Orthorhombic Mg4HgTe5 from first principles

Mg4HgTe5 was derived from Cd4HgTe5 (Imm2; itself made from CdTe by substitution) by replacing Cd by Mg.

We optimised the atoms and lattice with plane-wave PBE in VASP, keeping the symmetry. For comparison we relaxed it with the machine-learned potential PET-MAD-S 1.6+D3(BJ).

Computing times, on virtual CPUs of a shared server
Method | k-points | One run
PBE (VASP) | 5×5×5 | 4.1 min on 1 CPU
PET-MAD-S 1.6+D3(BJ) | n/a | under 1 s on 1 CPU
One run is the wall time to compute the 10-atom cell from scratch, at fixed geometry with those k-points, plus any analysis of its bands, orbitals and charges, which differs between methods.

Spin-orbit coupling is left out of the properties listed below, though the crystal holds Hg and Te. In PBE, the valence edge lies off the points of symmetry and was only roughly located, which at times puts the hole mass 10% or more off.

data_Mg4HgTe5
_symmetry_space_group_name_H-M 'Imm2'
_symmetry_Int_Tables_number 44
_cell_length_a 4.637
_cell_length_b 23.097
_cell_length_c 6.52
_cell_angle_alpha 90
_cell_angle_beta 90
_cell_angle_gamma 90
loop_
_atom_site_label
_atom_site_fract_x
_atom_site_fract_y
_atom_site_fract_z
Mg1 0 0.2994 0.0015
Mg2 0 0.1011 0.0003
Te1 0 0 0.7597
Te2 0 0.2003 0.7483
Te3 0 0.3977 0.7456
Hg1 0.5 0 0.4991

Mg has 4 Te at 2.81 to 2.82 Å; Hg has 4 Te at 2.87 to 2.88 Å.

Property | Method and value
Band gap (eV) | PBE gives 1.33
Formation energy (eV/atom) | PBE gives −0.727, PET-MAD-S 1.6+D3(BJ) gives −0.887
Volume per atom (Å³) | PBE gives 34.92, PET-MAD-S 1.6+D3(BJ) gives 33.42
Bulk modulus (GPa) | PBE gives 34, PET-MAD-S 1.6+D3(BJ) gives 37
Harmonic-mean electron mass (m_e) | PBE gives 0.155
Harmonic-mean hole mass (m_e) | PBE gives 0.54

In PBE the gap is nearly direct; the valence edge is mainly Te p; the conduction edge is mainly Te s and Hg s.

At 0 K, PBE finds a vibration that is very soft or unstable.